Relaxed structures: Ge2PBr

The amount of Te in a sheet of Ge2PBr was varied, by putting it in place of one Br atom in cells of 32 and 16 atoms. In each cell the atoms and the in-plane lattice relaxed.

Te substituting for Br in a sheet of Ge2PBr, 12.5% Te, spin-polarized, relaxed in PBE (GPAW):
32
Lattice="7.5567 4.6731 0 -7.5567 4.6731 0 0 0 21.5254" pbc="T T F"
Br -5.665 4.471 6.432
Br -1.876 4.45 6.45
Br 1.876 4.45 6.45
Br 5.665 4.471 6.432
Ge -3.777 3.162 7.833
Ge 0 3.154 7.844
Ge 3.777 3.162 7.833
Ge 0 7.852 7.801
Ge -1.902 1.635 9.538
Ge 1.902 1.635 9.538
Ge -1.885 6.302 9.507
Ge 1.885 6.302 9.507
P 0 0.117 9.693
P -3.771 4.768 9.722
P 0 4.771 9.728
P 3.771 4.768 9.722
P -1.896 2.416 11.828
P 1.896 2.416 11.828
P -1.882 7.128 11.768
P 1.882 7.128 11.768
Ge 0 3.937 12.018
Ge -3.773 3.965 12.025
Ge 3.773 3.965 12.025
Ge 0 8.644 11.977
Ge -5.661 5.442 13.702
Ge 5.661 5.442 13.702
Ge -1.756 5.574 13.676
Ge 1.756 5.574 13.676
Br 0 2.078 15.083
Br -3.801 6.718 15.07
Br 3.801 6.718 15.07
Te 0 6.924 15.164

Te substituting for Br in a sheet of Ge2PBr, 25% Te, relaxed in PBE (GPAW):
16
Lattice="3.7582 -4.7603 0 3.7582 4.7603 0 0 0 21.5254" pbc="T T F"
Br 1.871 -0.186 6.476
Br 5.646 -0.186 6.476
Ge 3.758 -1.506 7.833
Ge 3.758 3.287 7.889
Ge 1.868 1.665 9.509
Ge 5.648 1.665 9.509
P 3.758 0.132 9.708
P 3.758 -4.638 9.801
P 1.875 -2.267 11.768
P 5.642 -2.267 11.768
Ge 3.758 -0.745 11.971
Ge 3.758 3.998 12.121
Ge 1.97 0.871 13.598
Ge 5.547 0.871 13.598
Br 3.758 -2.832 15.051
Te 3.758 2.137 15.127
